Relaxed structures: VCr2

In VCr2, every V atom was replaced by Ti, Nb or Hf. Each began in the structure of VCr2, and the atoms and the lattice relaxed within its symmetry.

VCr2 (Fd-3m), relaxed in SG4 (VASP):
{"group": "Fd-3m", "origin": 2, "cell": {"a": 6.638}, "sites": [["Cr", "16d", 0, 0, 0.5], ["V", "8a", 0.125, 0.125, 0.125]]}

VCr2 (Fd-3m), relaxed in WC (GPAW):
{"group": "Fd-3m", "origin": 2, "cell": {"a": 6.645}, "sites": [["Cr", "16d", 0, 0, 0.5], ["V", "8a", 0.125, 0.125, 0.125]]}

VCr2 (Fd-3m), relaxed in MS2 (GPAW):
{"group": "Fd-3m", "origin": 2, "cell": {"a": 6.666}, "sites": [["Cr", "16d", 0, 0, 0.5], ["V", "8a", 0.125, 0.125, 0.125]]}

VCr2 (Fd-3m), relaxed in HISS (our DFT code):
{"group": "Fd-3m", "origin": 2, "cell": {"a": 6.579}, "sites": [["Cr", "16d", 0, 0, 0.5], ["V", "8a", 0.125, 0.125, 0.125]]}

TiCr2 (Fd-3m), relaxed in MS2 (GPAW):
{"group": "Fd-3m", "origin": 2, "cell": {"a": 6.816}, "sites": [["Cr", "16d", 0, 0, 0.5], ["Ti", "8a", 0.125, 0.125, 0.125]]}

NbCr2 (Fd-3m), relaxed in MS2 (GPAW):
{"group": "Fd-3m", "origin": 2, "cell": {"a": 6.898}, "sites": [["Cr", "16d", 0, 0, 0.5], ["Nb", "8a", 0.125, 0.125, 0.125]]}

HfCr2 (Fd-3m), relaxed in SG4 (VASP):
{"group": "Fd-3m", "origin": 2, "cell": {"a": 7.012}, "sites": [["Cr", "16d", 0, 0, 0.5], ["Hf", "8a", 0.125, 0.125, 0.125]]}

HfCr2 (Fd-3m), relaxed in WC (GPAW):
{"group": "Fd-3m", "origin": 2, "cell": {"a": 7.02}, "sites": [["Cr", "16d", 0, 0, 0.5], ["Hf", "8a", 0.125, 0.125, 0.125]]}

HfCr2 (Fd-3m), relaxed in MS2 (GPAW):
{"group": "Fd-3m", "origin": 2, "cell": {"a": 7.026}, "sites": [["Cr", "16d", 0, 0, 0.5], ["Hf", "8a", 0.125, 0.125, 0.125]]}

HfCr2 (Fd-3m), relaxed in LDA (SIESTA):
{"group": "Fd-3m", "origin": 2, "cell": {"a": 6.937}, "sites": [["Cr", "16d", 0, 0, 0.5], ["Hf", "8a", 0.125, 0.125, 0.125]]}

NbCr2 (Fd-3m), held on the lattice of VCr2, spin-polarized, relaxed in r2SCAN (our DFT code):
{"group": "Fd-3m", "origin": 2, "cell": {"a": 6.665}, "sites": [["Cr", "16d", 0, 0, 0.5], ["Nb", "8a", 0.125, 0.125, 0.125]]}

NbCr2 (Fd-3m), held on the lattice of VCr2, spin-polarized, relaxed in PBEsol (our DFT code):
{"group": "Fd-3m", "origin": 2, "cell": {"a": 6.63}, "sites": [["Cr", "16d", 0, 0, 0.5], ["Nb", "8a", 0.125, 0.125, 0.125]]}

NbCr2 (Fd-3m), held on the lattice of VCr2, spin-polarized, relaxed in MS2 (GPAW):
{"group": "Fd-3m", "origin": 2, "cell": {"a": 6.666}, "sites": [["Cr", "16d", 0, 0, 0.5], ["Nb", "8a", 0.125, 0.125, 0.125]]}
